Computed properties of Al3InGe4O14 (R-3m)

Al3InGe4O14 was derived from In2Ge2O7 (Fd-3m) by replacing 75% of the In by Al in an ordered pattern.

VASP relaxed the cell in HSE06, with PBE PAW potentials (O, Al, Ge_d, In_d), a 520 eV cutoff, Gaussian smearing of 0.02 eV, 25% exact exchange screened at 0.2 1/Å, and energies, forces and stresses corrected to twice the k-points along each axis by r2SCAN's change. A copy was also relaxed with r2SCAN (VASP) and the machine-learned potential MACE-MPA-0.

Computing times, on virtual CPUs of a shared Intel Xeon server
Method | k-points | One run
HSE06 (VASP) | 2×2×2 | 4.5 min on 12 CPUs
r2SCAN (VASP) | 4×4×4 | 4 min on 2 CPUs
TM (VASP) | 4×4×4 | 3.5 min on 4 CPUs
RS-DDH (VASP) | 2×2×2 | 4.5 min on 12 CPUs
MACE-MPA-0 | n/a | 1.2 s on 1 CPU
One run is the wall time to compute the 22-atom cell from scratch, at fixed geometry with those k-points, plus any analysis of its bands, orbitals and charges, which differs between methods. One run of RS-DDH (VASP) leaves out the run for its permittivity. Semilocal runs correct the energies, forces and stresses of HSE06 (VASP) for a coarse k-mesh, and a single run's time leaves them out.

A machine-learned potential finds that this structure, once disturbed, distorts and gains at least 57 meV per atom. The HSE06 k-mesh is coarse, which can put its gap about 0.1 eV off.

data_Al3InGe4O14
_symmetry_space_group_name_H-M 'R-3m'
_symmetry_Int_Tables_number 166
_cell_length_a 6.712
_cell_length_b 6.712
_cell_length_c 16.04
_cell_angle_alpha 90
_cell_angle_beta 90
_cell_angle_gamma 120
loop_
_atom_site_label
_atom_site_fract_x
_atom_site_fract_y
_atom_site_fract_z
O1 0 0 0.3623
O2 0.2731 0.1365 0.0559
O3 0.1395 0.2791 0.2019
Ge1 0 0 0
Ge2 0 0.5 0.5
In1 0 0 0.5
Al1 0 0.5 0

Property | HSE06 | r2SCAN | MACE-MPA-0
Band gap (eV) | 4.03 | 2.95 | n/a
Formation energy (eV/atom) | −1.965 | −2.109 | −2.003
Volume per atom (Å³) | 9.48 | 9.56 | 9.83
Bulk modulus (GPa) | n/a | n/a | 195
Harmonic-mean electron mass (m_e) | n/a | 0.286 | n/a

In HSE06 the gap is direct; the valence edge is mainly O p; the conduction edge is mainly O s, In s and Al s.

At 0 K, MACE-MPA-0 finds it unstable, with imaginary vibration at the zone centre (down to 268i cm⁻¹).